Relaxed structures: LiN3

In LiN3, a fraction x of the Li atoms was replaced by Na. Every composition used one cell of 16 atoms with 4 of these sites, and the atoms and the lattice relaxed.

LiN3 (C2/m), relaxed in r2SCAN (VASP):
{"group": "C2/m", "cell": {"a": 5.516, "b": 3.269, "c": 4.835, "beta": 104.73}, "sites": [["Li", "2a", 0, 0, 0], ["N", "2d", 0, 0.5, 0.5], ["N", "4i", 0.1161, 0.5, 0.7406]]}

LiN3 (C2/m), relaxed in PBEsol (VASP):
{"group": "C2/m", "cell": {"a": 5.498, "b": 3.288, "c": 4.83, "beta": 104.61}, "sites": [["Li", "2a", 0, 0, 0], ["N", "2d", 0, 0.5, 0.5], ["N", "4i", 0.1167, 0.5, 0.7414]]}

NaLiN6 (P2/m), relaxed in r2SCAN (VASP):
{"group": "P2/m", "cell": {"a": 5.016, "b": 3.438, "c": 5.854, "beta": 105.73}, "sites": [["Li", "1a", 0, 0, 0], ["N", "1e", 0.5, 0.5, 0], ["N", "1g", 0.5, 0, 0.5], ["N", "2m", 0.274, 0, 0.3712], ["N", "2n", 0.2609, 0.5, 0.9049], ["Na", "1f", 0, 0.5, 0.5]]}

NaLiN6 (P2/m), relaxed in PBEsol (VASP):
{"group": "P2/m", "cell": {"a": 5.07, "b": 3.465, "c": 5.895, "beta": 106.88}, "sites": [["Li", "1a", 0, 0, 0], ["N", "1e", 0.5, 0.5, 0], ["N", "1g", 0.5, 0, 0.5], ["N", "2m", 0.2714, 0, 0.3734], ["N", "2n", 0.2591, 0.5, 0.9105], ["Na", "1f", 0, 0.5, 0.5]]}

Na3LiN12 (C2/m), relaxed in PBEsol (VASP):
{"group": "C2/m", "cell": {"a": 10.312, "b": 7.153, "c": 6.726, "beta": 120.6}, "sites": [["Li", "2b", 0, 0.5, 0], ["N", "2c", 0, 0, 0.5], ["N", "2d", 0, 0.5, 0.5], ["N", "4e", 0.25, 0.25, 0], ["N", "4i", 0.0555, 0.5, 0.3832], ["N", "4i", 0.0626, 0, 0.394], ["N", "8j", 0.1796, 0.2673, 0.0932], ["Na", "2a", 0, 0, 0], ["Na", "4f", 0.25, 0.25, 0.5]]}

NaN3 (C2/m), relaxed in r2SCAN (VASP):
{"group": "C2/m", "cell": {"a": 6.07, "b": 3.619, "c": 5.194, "beta": 105.21}, "sites": [["N", "2d", 0, 0.5, 0.5], ["N", "4i", 0.1073, 0.5, 0.7248], ["Na", "2a", 0, 0, 0]]}
